Relaxed structures: Nb3Pd

In Nb3Pd, every Pd atom was replaced by Cu or Au. Each began in the structure of Nb3Pd, and the atoms and the lattice relaxed within its symmetry.

Nb3Pd (Cmmm), relaxed in rev-vdW-DF2 (VASP):
{"group": "Cmmm", "cell": {"a": 3.416, "b": 4.425, "c": 9.077}, "sites": [["Nb", "2a", 0, 0, 0], ["Nb", "4l", 0, 0.5, 0.2597], ["Pd", "2d", 0, 0, 0.5]]}

Nb3Pd (Cmmm), relaxed in r2SCAN+rVV10 (VASP):
{"group": "Cmmm", "cell": {"a": 3.424, "b": 4.419, "c": 9.098}, "sites": [["Nb", "2a", 0, 0, 0], ["Nb", "4l", 0, 0.5, 0.2606], ["Pd", "2d", 0, 0, 0.5]]}

Nb3Cu (Cmmm), relaxed in rev-vdW-DF2 (VASP):
{"group": "Cmmm", "cell": {"a": 3.423, "b": 4.32, "c": 8.978}, "sites": [["Cu", "2d", 0, 0, 0.5], ["Nb", "2a", 0, 0, 0], ["Nb", "4l", 0, 0.5, 0.2668]]}

Nb3Cu (Cmmm), relaxed in r2SCAN+rVV10 (VASP):
{"group": "Cmmm", "cell": {"a": 3.45, "b": 4.307, "c": 8.941}, "sites": [["Cu", "2d", 0, 0, 0.5], ["Nb", "2a", 0, 0, 0], ["Nb", "4l", 0, 0.5, 0.2689]]}

Nb3Au (Cmmm), relaxed in r2SCAN (our DFT code):
{"group": "Cmmm", "cell": {"a": 3.462, "b": 4.394, "c": 9.315}, "sites": [["Au", "2d", 0, 0, 0.5], ["Nb", "2a", 0, 0, 0], ["Nb", "4l", 0, 0.5, 0.2519]]}

Nb3Au (Cmmm), relaxed in PBEsol (our DFT code):
{"group": "Cmmm", "cell": {"a": 3.424, "b": 4.359, "c": 9.248}, "sites": [["Au", "2d", 0, 0, 0.5], ["Nb", "2a", 0, 0, 0], ["Nb", "4l", 0, 0.5, 0.2518]]}

Nb3Au (Cmmm), relaxed in rev-vdW-DF2 (VASP):
{"group": "Cmmm", "cell": {"a": 3.456, "b": 4.415, "c": 9.31}, "sites": [["Au", "2d", 0, 0, 0.5], ["Nb", "2a", 0, 0, 0], ["Nb", "4l", 0, 0.5, 0.2516]]}

Nb3Au (Cmmm), relaxed in r2SCAN+rVV10 (VASP):
{"group": "Cmmm", "cell": {"a": 3.474, "b": 4.404, "c": 9.311}, "sites": [["Au", "2d", 0, 0, 0.5], ["Nb", "2a", 0, 0, 0], ["Nb", "4l", 0, 0.5, 0.2525]]}

Nb3Cu (Cmmm), held on the lattice of Nb3Pd, relaxed in r2SCAN (our DFT code):
{"group": "Cmmm", "cell": {"a": 3.408, "b": 4.412, "c": 9.091}, "sites": [["Cu", "2d", 0, 0, 0.5], ["Nb", "2a", 0, 0, 0], ["Nb", "4l", 0, 0.5, 0.2658]]}

Nb3Cu (Cmmm), held on the lattice of Nb3Pd, relaxed in PBEsol (our DFT code):
{"group": "Cmmm", "cell": {"a": 3.386, "b": 4.379, "c": 8.996}, "sites": [["Cu", "2d", 0, 0, 0.5], ["Nb", "2a", 0, 0, 0], ["Nb", "4l", 0, 0.5, 0.2655]]}

Nb3Cu (Cmmm), held on the lattice of Nb3Pd, relaxed in rev-vdW-DF2 (VASP):
{"group": "Cmmm", "cell": {"a": 3.416, "b": 4.425, "c": 9.078}, "sites": [["Cu", "2d", 0, 0, 0.5], ["Nb", "2a", 0, 0, 0], ["Nb", "4l", 0, 0.5, 0.2647]]}

Nb3Cu (Cmmm), held on the lattice of Nb3Pd, relaxed in r2SCAN+rVV10 (VASP):
{"group": "Cmmm", "cell": {"a": 3.424, "b": 4.419, "c": 9.098}, "sites": [["Cu", "2d", 0, 0, 0.5], ["Nb", "2a", 0, 0, 0], ["Nb", "4l", 0, 0.5, 0.2664]]}
